Relaxed structures: BiSbSe2Te

In BiSbSe2Te, every Sb atom was replaced by Sc or As. Each began in the structure of BiSbSe2Te, and the atoms and the lattice relaxed within its symmetry.

BiScSe2Te (R3m), relaxed in PBE+D3(BJ) (VASP):
{"group": "R3m", "cell": {"a": 4.068, "c": 28.927}, "sites": [["Bi", "3a", 0, 0, 0.5966], ["Sc", "3a", 0, 0, 0.4054], ["Se", "3a", 0, 0, 0.2091], ["Se", "3a", 0, 0, 0.7814], ["Te", "3a", 0, 0, 0.0075]]}
